Trigonal SrCaCuGa from first principles

This crystal was built from SrCaRhGa (R3m) by replacing Rh by Cu.

Method
r2SCAN: meta-GGA DFT (our DFT code), gave the structure
PBEsol: plane-wave DFT (our DFT code), relaxed for itself

Computing times, on virtual CPUs of a shared AMD EPYC server
Method | k-points | One run
r2SCAN (our DFT code) | 11×11×11 | 1.8 min on 1 CPU
PBEsol (our DFT code) | 11×11×11 | 80 s on 1 CPU
MS-B86bl (VASP) | 11×11×11 | not given
r2SCAN+rVV10 (our DFT code) | 11×11×11 | 81 s on 4 CPUs
HSE06 (our DFT code) | 9×9×9 | 56 s on 8 CPUs
HISS+SOC (our DFT code) | 9×9×9 | 3.4 min on 16 CPUs
One run is the wall time to compute the 4-atom cell from scratch, at fixed geometry with those k-points, plus any analysis of its bands, orbitals and charges, which differs between methods.

The plasma energy is the unscreened one, from the bands' slopes on the Fermi surface, which was sampled on a fine grid of its own, and not on the k-mesh. It is not the plasmon's energy, which is shifted by transitions between bands. Among metals that have been measured, Drude fits to optical data mostly come within 10% of such values for simple and noble metals. They are up to about 40% lower for transition metals and their compounds, and lower still for strongly correlated ones. The mean over directions is a root mean square. The resistivity is only the part that phonons cause in a perfect, ordered crystal, by the Boltzmann equation with harmonic phonons and no thermal expansion. In tests, half of 74 compounds measured 1.1 to 2 times r2SCAN's value, or 1.2 to 2.1 times PBEsol's, in part from their defects. A quarter measured more, carbides often several times as much, and a few about a third less than was computed. The mean over directions is the inverse of the mean conductivity, and is near a polycrystal's value.

Structure
The crystal is trigonal, R3m (No. 160, hexagonal axes), with a = 4.335 Å, c = 22.740 Å. Its sites are Ca 3a (0, 0, 0.1719); Ga 3a (0, 0, 0.7601); Sr 3a (0, 0, 0.0026); Cu 3a (0, 0, 0.4269).

Properties
Method | Formation energy (eV/atom) | Volume per atom (Å³) | Resistivity from phonons at 300 K (mean over directions), in μΩ cm | Drude plasma energy (mean over directions), in eV
r2SCAN | −0.287 | 30.84 | 31.2 | 3.75
PBEsol | −0.254 | 29.50 | 35.0 | 3.64

It has no band gap in r2SCAN. It has none in HSE06 or HISS+SOC either.

Stability
At 0 K, r2SCAN finds no imaginary vibration in a supercell of 256 atoms.